Relaxed structures: NaAlPH

In NaAlPH, every P atom was replaced by N, As or Sb. Each began in the structure of NaAlPH, and the atoms and the lattice relaxed within its symmetry.

NaAlPH (P63mc), relaxed in HSE06 (our DFT code):
{"group": "P6_3mc", "cell": {"a": 3.854, "c": 10.827}, "sites": [["Al", "2a", 0, 0, 0.2377], ["H", "2a", 0, 0, 0.0838], ["Na", "2b", "1/3", "2/3", 0.9996], ["P", "2b", "1/3", "2/3", 0.3095]]}

NaAlPH (P63mc), relaxed in LDA (VASP):
{"group": "P6_3mc", "cell": {"a": 3.823, "c": 10.474}, "sites": [["Al", "2a", 0, 0, 0.2377], ["H", "2a", 0, 0, 0.0782], ["Na", "2b", "1/3", "2/3", 0.0019], ["P", "2b", "1/3", "2/3", 0.3128]]}

NaAlPH (P63mc), relaxed in CAM-B3LYP (our DFT code):
{"group": "P6_3mc", "cell": {"a": 3.848, "c": 10.845}, "sites": [["Al", "2a", 0, 0, 0.238], ["H", "2a", 0, 0, 0.0854], ["Na", "2b", "1/3", "2/3", 0.9987], ["P", "2b", "1/3", "2/3", 0.3085]]}

NaAlNH (P63mc), relaxed in PBEsol (our DFT code):
{"group": "P6_3mc", "cell": {"a": 3.129, "c": 10.695}, "sites": [["Al", "2a", 0, 0, 0.2547], ["H", "2a", 0, 0, 0.0936], ["N", "2b", "1/3", "2/3", 0.3047], ["Na", "2b", "1/3", "2/3", 0.9777]]}

NaAlNH (P63mc), relaxed in r2SCAN (our DFT code):
{"group": "P6_3mc", "cell": {"a": 3.126, "c": 10.655}, "sites": [["Al", "2a", 0, 0, 0.2546], ["H", "2a", 0, 0, 0.0942], ["N", "2b", "1/3", "2/3", 0.3041], ["Na", "2b", "1/3", "2/3", 0.9777]]}

NaAlNH (P63mc), relaxed in LDA (VASP):
{"group": "P6_3mc", "cell": {"a": 3.106, "c": 10.508}, "sites": [["Al", "2a", 0, 0, 0.2551], ["H", "2a", 0, 0, 0.0921], ["N", "2b", "1/3", "2/3", 0.3057], ["Na", "2b", "1/3", "2/3", 0.9777]]}

NaAlNH (P63mc), relaxed in CAM-B3LYP (our DFT code):
{"group": "P6_3mc", "cell": {"a": 3.115, "c": 10.615}, "sites": [["Al", "2a", 0, 0, 0.255], ["H", "2a", 0, 0, 0.0943], ["N", "2b", "1/3", "2/3", 0.3035], ["Na", "2b", "1/3", "2/3", 0.9778]]}

NaAlAsH (P63mc), relaxed in LDA (VASP):
{"group": "P6_3mc", "cell": {"a": 3.95, "c": 10.517}, "sites": [["Al", "2a", 0, 0, 0.2343], ["As", "2b", "1/3", "2/3", 0.3151], ["H", "2a", 0, 0, 0.0758], ["Na", "2b", "1/3", "2/3", 0.0055]]}

NaAlAsH (P63mc), relaxed in CAM-B3LYP (our DFT code):
{"group": "P6_3mc", "cell": {"a": 3.976, "c": 10.913}, "sites": [["Al", "2a", 0, 0, 0.2348], ["As", "2b", "1/3", "2/3", 0.3101], ["H", "2a", 0, 0, 0.0838], ["Na", "2b", "1/3", "2/3", 0.0018]]}

NaAlSbH (P63mc), relaxed in LDA (VASP):
{"group": "P6_3mc", "cell": {"a": 4.259, "c": 10.757}, "sites": [["Al", "2a", 0, 0, 0.2269], ["H", "2a", 0, 0, 0.0726], ["Na", "2b", "1/3", "2/3", 0.0131], ["Sb", "2b", "1/3", "2/3", 0.3179]]}

NaAlSbH (P63mc), relaxed in CAM-B3LYP (our DFT code):
{"group": "P6_3mc", "cell": {"a": 4.297, "c": 11.224}, "sites": [["Al", "2a", 0, 0, 0.2278], ["H", "2a", 0, 0, 0.0821], ["Na", "2b", "1/3", "2/3", 0.0097], ["Sb", "2b", "1/3", "2/3", 0.311]]}

NaAlAsH (P63mc), held on the lattice of NaAlPH, relaxed in HSE06 (our DFT code):
{"group": "P6_3mc", "cell": {"a": 3.854, "c": 10.827}, "sites": [["Al", "2a", 0, 0, 0.2326], ["As", "2b", "1/3", "2/3", 0.3148], ["H", "2a", 0, 0, 0.0798], ["Na", "2b", "1/3", "2/3", 0.0034]]}

NaAlAsH (P63mc), held on the lattice of NaAlPH, relaxed in PBEsol (our DFT code):
{"group": "P6_3mc", "cell": {"a": 3.848, "c": 10.721}, "sites": [["Al", "2a", 0, 0, 0.2325], ["As", "2b", "1/3", "2/3", 0.3166], ["H", "2a", 0, 0, 0.077], ["Na", "2b", "1/3", "2/3", 0.0046]]}

NaAlAsH (P63mc), held on the lattice of NaAlPH, relaxed in r2SCAN (our DFT code):
{"group": "P6_3mc", "cell": {"a": 3.858, "c": 10.752}, "sites": [["Al", "2a", 0, 0, 0.233], ["As", "2b", "1/3", "2/3", 0.3149], ["H", "2a", 0, 0, 0.0793], ["Na", "2b", "1/3", "2/3", 0.0034]]}

NaAlAsH (P63mc), held on the lattice of NaAlPH, relaxed in LDA (VASP):
{"group": "P6_3mc", "cell": {"a": 3.823, "c": 10.474}, "sites": [["Al", "2a", 0, 0, 0.2325], ["As", "2b", "1/3", "2/3", 0.3186], ["H", "2a", 0, 0, 0.074], ["Na", "2b", "1/3", "2/3", 0.0056]]}

NaAlAsH (P63mc), held on the lattice of NaAlPH, relaxed in CAM-B3LYP (our DFT code):
{"group": "P6_3mc", "cell": {"a": 3.848, "c": 10.845}, "sites": [["Al", "2a", 0, 0, 0.2334], ["As", "2b", "1/3", "2/3", 0.3136], ["H", "2a", 0, 0, 0.0819], ["Na", "2b", "1/3", "2/3", 0.0018]]}
